Relaxed structures: PtPd9Zn2

In PtPd9Zn2, one Pd atom in 36 (site 1 of 4) was replaced by Ni or Ag. All runs used one cell of 48 atoms, in which the atoms and the lattice relaxed.

Ni substituting for Pd (site 1 of 4) in PtPd9Zn2 (P4/mmm), 1 in 36, spin-polarized, relaxed in r2SCAN:
{"group": "I4/mmm", "cell": {"a": 7.757, "c": 23.306}, "sites": [["Ni", "2a", 0, 0, 0], ["Pd", "2b", 0, 0, 0.5], ["Pd", "4c", 0, 0.5, 0], ["Pd", "4e", 0, 0, 0.1677], ["Pd", "4e", 0, 0, 0.3331], ["Pd", "8g", 0, 0.5, 0.1668], ["Pd", "16n", 0, 0.2471, 0.0844], ["Pd", "16n", 0, 0.2502, 0.2503], ["Pd", "16n", 0, 0.2508, 0.4154], ["Pt", "8h", 0.2454, 0.2454, 0], ["Zn", "16m", 0.25, 0.25, 0.3324]]}

Ni substituting for Pd (site 1 of 4) in PtPd9Zn2 (P4/mmm), 1 in 36, spin-polarized, relaxed in PBEsol:
{"group": "I4/mmm", "cell": {"a": 7.687, "c": 23.18}, "sites": [["Ni", "2a", 0, 0, 0], ["Pd", "2b", 0, 0, 0.5], ["Pd", "4c", 0, 0.5, 0], ["Pd", "4e", 0, 0, 0.1676], ["Pd", "4e", 0, 0, 0.3331], ["Pd", "8g", 0, 0.5, 0.1669], ["Pd", "16n", 0, 0.2473, 0.0844], ["Pd", "16n", 0, 0.2502, 0.2502], ["Pd", "16n", 0, 0.2507, 0.4153], ["Pt", "8h", 0.246, 0.246, 0], ["Zn", "16m", 0.2499, 0.2499, 0.1677]]}

Ag substituting for Pd (site 1 of 4) in PtPd9Zn2 (P4/mmm), 1 in 36, relaxed in r2SCAN:
{"group": "I4/mmm", "cell": {"a": 7.766, "c": 23.411}, "sites": [["Ag", "2a", 0, 0, 0], ["Pd", "2b", 0, 0, 0.5], ["Pd", "4c", 0, 0.5, 0], ["Pd", "4e", 0, 0, 0.1673], ["Pd", "4e", 0, 0, 0.332], ["Pd", "8g", 0, 0.5, 0.1681], ["Pd", "16n", 0, 0.2498, 0.2499], ["Pd", "16n", 0, 0.2502, 0.4136], ["Pd", "16n", 0, 0.2512, 0.0856], ["Pt", "8h", 0.2462, 0.2462, 0.5], ["Zn", "16m", 0.2495, 0.2495, 0.1679]]}

Ag substituting for Pd (site 1 of 4) in PtPd9Zn2 (P4/mmm), 1 in 36, relaxed in PBEsol:
{"group": "I4/mmm", "cell": {"a": 7.721, "c": 23.157}, "sites": [["Ag", "2a", 0, 0, 0], ["Pd", "2b", 0, 0, 0.5], ["Pd", "4c", 0, 0.5, 0], ["Pd", "4e", 0, 0, 0.1672], ["Pd", "4e", 0, 0, 0.3322], ["Pd", "8g", 0, 0.5, 0.1679], ["Pd", "16n", 0, 0.2498, 0.2499], ["Pd", "16n", 0, 0.2502, 0.414], ["Pd", "16n", 0, 0.2512, 0.0853], ["Pt", "8h", 0.2469, 0.2469, 0.5], ["Zn", "16m", 0.2496, 0.2496, 0.1681]]}
